Computed properties of Cd8S3Te5 (P3m1)

The starting structure is that of CdTe (P6_3mc), with 3/8 of the Te replaced by S in one ordered arrangement.

GPAW relaxed the cell in PBEsol, with GPAW's PBE PAW data sets, plane waves to 550 eV, Gaussian smearing of 0.02 eV. A copy was also relaxed with the machine-learned potential PET-OMat-S.

Computing times, on virtual CPUs of a shared server
Method | k-points | One run
PBEsol (GPAW) | 6×6×1 | 1.9 min on 8 CPUs
HSE06 (VASP) | 4×4×1 | not given
PET-OMat-S | n/a | under 1 s on 1 CPU
One run is the wall time to compute the 16-atom cell from scratch, at fixed geometry with those k-points, plus any analysis of its bands, orbitals and charges, which differs between methods.

The formation energy's elemental references include the S8 molecule.

Trigonal, P3m1 (No. 156), with a = 4.400 Å, c = 28.832 Å
S 1b (1/3, 2/3, 0.0893), 1b (1/3, 2/3, 0.6010), 1b (1/3, 2/3, 0.8452)
Cd 1b (1/3, 2/3, 0.0020), 1c (2/3, 1/3, 0.1115), 1b (1/3, 2/3, 0.2460), 1c (2/3, 1/3, 0.3798), 1b (1/3, 2/3, 0.5137), 1c (2/3, 1/3, 0.6233), 1b (1/3, 2/3, 0.7578), 1c (2/3, 1/3, 0.8674)
Te 1c (2/3, 1/3, 0.2089), 1b (1/3, 2/3, 0.3426), 1c (2/3, 1/3, 0.4763), 1c (2/3, 1/3, 0.7206), 1c (2/3, 1/3, 0.9647)

Property | PBEsol | PET-OMat-S
Formation energy (eV/atom) | −0.431 | −0.489
Bulk modulus (GPa) | n/a | 39

At 0 K, PET-OMat-S finds no imaginary vibration in a supercell of 64 atoms.